Relaxed structures: ScTaMo4

One point defect at a time was put into ScTaMo4: Mo vacancy; Mo-on-Ta antisite. The perfect cell has 24 atoms. Its lattice was held, and the atoms relaxed.

A neutral Mo-on-Ta antisite in ScTaMo4 (F-43m), 24-atom cell, relaxed in PBE (VASP):
{"group": "P-43m", "cell": {"a": 7.501}, "sites": [["Mo", "1b", 0.5, 0.5, 0.5], ["Mo", "4e", 0.1255, 0.1255, 0.1255], ["Mo", "12i", 0.1257, 0.3753, 0.3753], ["Sc", "4e", 0.2504, 0.2504, 0.7496], ["Ta", "3d", 0, 0, 0.5]]}
